Relaxed structures: CuZr2

In CuZr2, every Cu atom was replaced by Zn, Ag or Au. Each began in the structure of CuZr2, and the atoms and the lattice relaxed within its symmetry.

CuZr2 (I4/mmm), relaxed in LDA (VASP):
{"group": "I4/mmm", "cell": {"a": 3.164, "c": 10.917}, "sites": [["Cu", "2a", 0, 0, 0], ["Zr", "4e", 0, 0, 0.3469]]}

ZnZr2 (I4/mmm), relaxed in LDA (VASP):
{"group": "I4/mmm", "cell": {"a": 3.132, "c": 11.681}, "sites": [["Zn", "2a", 0, 0, 0], ["Zr", "4e", 0, 0, 0.3447]]}

AuZr2 (I4/mmm), relaxed in LDA (VASP):
{"group": "I4/mmm", "cell": {"a": 3.246, "c": 11.424}, "sites": [["Au", "2a", 0, 0, 0], ["Zr", "4e", 0, 0, 0.3403]]}
